Relaxed structures: Sn5Ge4Si

In Sn5Ge4Si, one Sn atom in 15 (site 4 of 5) was replaced by Al or Pb. All runs used one cell of 30 atoms, in which the atoms and the lattice relaxed.

Sn5Ge4Si (C2), relaxed in r2SCAN (our DFT code):
{"group": "C2", "cell": {"a": 6.086, "b": 30.653, "c": 4.303, "beta": 134.99}, "sites": [["Ge", "2a", 0, 0.0055, 0], ["Ge", "2a", 0, 0.4047, 0], ["Ge", "2a", 0, 0.589, 0], ["Ge", "2a", 0, 0.8041, 0], ["Si", "2b", 0, 0.0473, 0.5], ["Sn", "2a", 0, 0.1966, 0], ["Sn", "2b", 0, 0.2539, 0.5], ["Sn", "2b", 0, 0.4549, 0.5], ["Sn", "2b", 0, 0.6395, 0.5], ["Sn", "2b", 0, 0.8545, 0.5]]}

Sn5Ge4Si (started in C2), relaxed in PBEsol (our DFT code) (doubtful: it relaxed to a cell whose proportions differ from the given one's by over 8%):
{"group": "Imm2", "cell": {"a": 4.292, "b": 4.296, "c": 30.546}, "sites": [["Ge", "2a", 0, 0, 0.1959], ["Ge", "2a", 0, 0, 0.4114], ["Ge", "2a", 0, 0, 0.5951], ["Ge", "2a", 0, 0, 0.9941], ["Si", "2b", 0, 0.5, 0.4527], ["Sn", "2a", 0, 0, 0.8037], ["Sn", "2b", 0, 0.5, 0.0447], ["Sn", "2b", 0, 0.5, 0.2462], ["Sn", "2b", 0, 0.5, 0.6454], ["Sn", "2b", 0, 0.5, 0.8609]]}

Sn5Ge4Si (started in C2), relaxed in LDA (CP2K):
{"group": "Imm2", "cell": {"a": 4.231, "b": 4.231, "c": 30.01}, "sites": [["Ge", "2a", 0, 0, 0.1963], ["Ge", "2a", 0, 0, 0.4104], ["Ge", "2a", 0, 0, 0.5955], ["Ge", "2a", 0, 0, 0.9945], ["Si", "2b", 0, 0.5, 0.4525], ["Sn", "2a", 0, 0, 0.8033], ["Sn", "2b", 0, 0.5, 0.0452], ["Sn", "2b", 0, 0.5, 0.2466], ["Sn", "2b", 0, 0.5, 0.6459], ["Sn", "2b", 0, 0.5, 0.8599]]}

Al substituting for Sn (site 4 of 5) in Sn5Ge4Si (C2), 1 in 15, relaxed in r2SCAN (our DFT code):
30
Lattice="4.2504 4.2842 0 8.5011 -4.2844 0 -2.1252 -2.1421 -15.3591" pbc="T T T"
Sn 6.408 -4.285 -13.937
Sn 2.125 0 -13.918
Sn 6.344 0 -13.937
Ge 4.251 -4.284 -12.423
Ge 0.006 -0.104 -12.351
Ge 4.244 0.104 -12.351
Sn 8.525 -2.17 -10.91
Al 0 -2.142 -10.914
Sn 4.226 -2.114 -10.91
Ge 2.021 -2.136 -9.431
Ge 6.376 -2.142 -9.352
Ge 2.23 2.136 -9.431
Sn 6.375 -4.32 -7.865
Sn 2.125 0 -7.891
Sn 6.376 0.036 -7.865
Sn 0.009 0.005 -6.054
Sn 4.241 -0.005 -6.054
Sn 8.501 0 -6.045
Sn 4.252 -2.141 -4.286
Sn 8.5 -2.144 -4.286
Sn 4.25 2.142 -4.293
Ge 6.376 -2.142 -2.717
Ge 2.126 2.144 -2.719
Ge 6.375 2.141 -2.719
Si 2.125 0 -1.427
Si 6.375 -0.002 -1.428
Si 10.627 0.002 -1.428
Ge -0.002 -0.006 -0.134
Ge 4.252 0.006 -0.134
Ge 8.501 0 -0.137

Al substituting for Sn (site 4 of 5) in Sn5Ge4Si (C2), 1 in 15, relaxed in PBEsol (our DFT code) (doubtful: it relaxed to a cell whose proportions differ from the given one's by over 8%):
30
Lattice="4.2399 4.2745 0 8.4792 -4.274 0 -2.1199 -2.1373 -15.317" pbc="T T T"
Sn 6.392 -4.273 -13.905
Sn 2.12 0 -13.887
Sn 6.327 -0.001 -13.905
Ge 4.24 -4.274 -12.391
Ge 0.007 -0.102 -12.319
Ge 4.233 0.103 -12.319
Sn 8.503 -2.164 -10.881
Al 0 -2.137 -10.886
Sn 4.216 -2.11 -10.881
Ge 2.015 -2.131 -9.407
Ge 2.225 2.131 -9.407
Ge 6.359 -2.137 -9.324
Sn 2.12 0 -7.868
Sn 6.357 -4.312 -7.841
Sn 6.361 0.038 -7.841
Sn 0.009 0.005 -6.035
Sn 4.231 -0.005 -6.035
Sn 8.479 0 -6.024
Sn 4.241 -2.135 -4.268
Sn 8.478 -2.139 -4.268
Sn 4.24 2.137 -4.277
Ge 6.359 -2.137 -2.703
Ge 2.121 2.138 -2.706
Ge 6.358 2.136 -2.706
Si 2.12 0 -1.424
Si 6.359 -0.001 -1.426
Si 10.6 0.002 -1.426
Ge -0.001 -0.005 -0.139
Ge 4.241 0.005 -0.139
Ge 8.479 0 -0.145

Al substituting for Sn (site 4 of 5) in Sn5Ge4Si (C2), 1 in 15, relaxed in LDA (CP2K):
30
Lattice="4.1859 4.214 0 8.3714 -4.2137 0 -2.0929 -2.107 -15.0381" pbc="T T T"
Sn 6.309 -4.212 -13.643
Sn 2.093 0 -13.627
Sn 6.249 -0.002 -13.643
Ge 4.186 -4.214 -12.156
Ge 0.006 -0.097 -12.088
Ge 4.179 0.097 -12.088
Al 0 -2.107 -10.673
Sn 4.163 -2.082 -10.669
Sn 8.394 -2.132 -10.669
Ge 1.994 -2.101 -9.218
Ge 2.192 2.101 -9.218
Ge 6.279 -2.107 -9.144
Sn 6.276 -4.247 -7.68
Sn 2.093 0 -7.702
Sn 6.281 0.033 -7.68
Sn 0.006 0.004 -5.931
Sn 4.179 -0.004 -5.931
Sn 8.372 0 -5.921
Sn 4.187 -2.105 -4.218
Sn 8.371 -2.109 -4.218
Sn 4.186 2.107 -4.226
Ge 6.279 -2.107 -2.683
Ge 2.094 2.108 -2.685
Ge 6.277 2.106 -2.685
Si 2.093 0 -1.407
Si 6.277 -0.001 -1.409
Si 10.466 0.002 -1.409
Ge -0.001 -0.004 -0.129
Ge 4.187 0.005 -0.129
Ge 8.372 0 -0.135

Pb substituting for Sn (site 4 of 5) in Sn5Ge4Si (C2), 1 in 15, relaxed in r2SCAN (our DFT code):
30
Lattice="4.3116 4.3124 0 8.6238 -4.313 0 -2.1558 -2.1562 -15.3674" pbc="T T T"
Sn 6.46 -4.305 -13.996
Sn 2.156 0 -14.007
Sn 6.476 -0.008 -13.996
Ge 8.624 -4.27 -12.476
Ge 4.312 -0.043 -12.476
Ge 4.312 -4.313 -12.44
Pb 0 -2.156 -10.891
Sn 4.318 -2.163 -10.896
Sn 8.618 -2.15 -10.896
Ge 2.202 -2.156 -9.306
Ge 6.468 -2.157 -9.347
Ge 10.734 -2.157 -9.306
Sn 6.457 -4.302 -7.792
Sn 2.156 0 -7.776
Sn 6.478 -0.011 -7.792
Sn 8.615 -4.319 -6.034
Sn 4.321 0.005 -6.034
Sn 8.624 0 -6.023
Sn 4.309 -2.151 -4.282
Sn 8.627 -2.162 -4.282
Sn 4.312 2.156 -4.281
Ge 6.468 -2.157 -2.738
Ge 2.158 2.153 -2.736
Ge 6.465 2.16 -2.736
Si 2.156 0 -1.457
Si 6.466 0.002 -1.46
Si 10.782 -0.003 -1.46
Ge 0.004 0.005 -0.18
Ge 4.308 -0.005 -0.18
Ge 8.624 0 -0.187

Pb substituting for Sn (site 4 of 5) in Sn5Ge4Si (C2), 1 in 15, relaxed in PBEsol (our DFT code) (doubtful: it relaxed to a cell whose proportions differ from the given one's by over 8%):
30
Lattice="4.2996 4.307 0 8.5996 -4.3073 0 -2.1498 -2.1535 -15.3138" pbc="T T T"
Sn 6.441 -4.299 -13.96
Sn 2.15 0 -13.972
Sn 6.459 -0.008 -13.96
Ge 4.3 -4.307 -12.404
Ge 8.6 -4.266 -12.44
Ge 4.3 -0.042 -12.44
Pb 0 -2.154 -10.86
Sn 4.305 -2.159 -10.864
Sn 8.594 -2.148 -10.864
Ge 2.195 -2.153 -9.272
Ge 6.45 -2.154 -9.314
Ge 10.705 -2.155 -9.272
Sn 6.437 -4.296 -7.763
Sn 6.462 -0.011 -7.763
Sn 2.15 0 -7.746
Sn 8.589 -4.313 -6.003
Sn 4.31 0.006 -6.003
Sn 8.599 0 -5.99
Sn 8.602 -2.16 -4.254
Sn 4.297 -2.147 -4.254
Sn 4.3 2.153 -4.254
Ge 6.45 -2.154 -2.713
Ge 2.153 2.15 -2.711
Ge 6.447 2.157 -2.711
Si 2.15 0 -1.453
Si 6.447 0.002 -1.456
Si 10.752 -0.003 -1.456
Ge 8.603 -4.302 -0.192
Ge 4.297 -0.005 -0.192
Ge 8.599 0 -0.2

Pb substituting for Sn (site 4 of 5) in Sn5Ge4Si (C2), 1 in 15, relaxed in LDA (CP2K):
30
Lattice="4.2369 4.238 0 8.4737 -4.2379 0 -2.1184 -2.119 -15.0303" pbc="T T T"
Sn 6.35 -4.233 -13.682
Sn 2.118 0 -13.689
Sn 6.361 -0.005 -13.682
Ge 4.237 -4.238 -12.16
Ge 8.474 -4.209 -12.185
Ge 4.237 -0.029 -12.185
Pb 0 -2.119 -10.645
Sn 4.241 -2.123 -10.647
Sn 8.469 -2.115 -10.647
Ge 2.149 -2.119 -9.103
Ge 6.355 -2.119 -9.13
Ge 10.561 -2.119 -9.103
Sn 6.349 -4.231 -7.609
Sn 2.118 0 -7.6
Sn 6.362 -0.007 -7.609
Sn 8.469 -4.242 -5.907
Sn 4.242 0.004 -5.907
Sn 8.474 0 -5.9
Sn 4.235 -2.116 -4.208
Sn 8.476 -2.122 -4.208
Sn 4.237 2.119 -4.208
Ge 6.355 -2.119 -2.694
Ge 2.12 2.117 -2.693
Ge 6.353 2.121 -2.693
Si 2.118 0 -1.432
Si 6.354 0.001 -1.434
Si 10.594 -0.001 -1.434
Ge 0.003 0.003 -0.171
Ge 4.234 -0.003 -0.171
Ge 8.474 0 -0.176
